Monoclinic RuCo6Ni from first principles

The starting structure is that of Co (Fm-3m), with 1/8 of the Co replaced by Ru and 1/8 of the Co replaced by Ni in one ordered arrangement.

The geometry is from PBEsol (VASP, 450 eV cutoff) under symmetry constraints. Values from the machine-learned potential MACE-MPA-0 follow a separate relaxation.

Computing times, on virtual CPUs of a shared server
Method | k-points | One run
PBEsol (VASP) | 8×14×5 | 3.7 min on 8 CPUs
MACE-MPA-0 | n/a | under 1 s on 1 CPU
One run is the wall time to compute the 8-atom cell from scratch, at fixed geometry with those k-points, plus any analysis of its bands, orbitals and charges, which differs between methods.

The density of states is a broadened average over interpolated bands, and can be 20% or more from the value at the Fermi level itself. The spins were started parallel, and another order may lie lower. The k-mesh alone can make changes of about 3% in the density of states, so its trend here is hardly resolved.

Property | PBEsol | MACE-MPA-0
Formation energy (eV/atom) | 0.093 | 0.087
Spin moment per atom (μB) | 1.26 | n/a
Volume per atom (Å³) | 10.81 | 11.41
Bulk modulus (GPa) | n/a | 209
Density of states at E_F (states/eV per atom) | 1.36 | n/a

It has no band gap in PBEsol, and the states at the Fermi level are mainly Co d.

At 0 K, MACE-MPA-0 finds no imaginary vibration in a supercell of 64 atoms. In PBEsol it is unstable against its elements.

The crystal is monoclinic (Pm). Its primitive cell in POSCAR format:
RuCo6Ni
1.0
-0.7487 0 -4.2481
0 2.4799 0
8.2082 0 -0.0023
Co Ni Ru
6 1 1
Direct
0.9992 0 0.999
0.7449 0.5 0.7543
0.5017 0 0.5021
0.4999 0.5 0.9995
0.2552 0 0.7572
0.7459 0 0.2424
0.2541 0.5 0.2462
0.9991 0.5 0.4993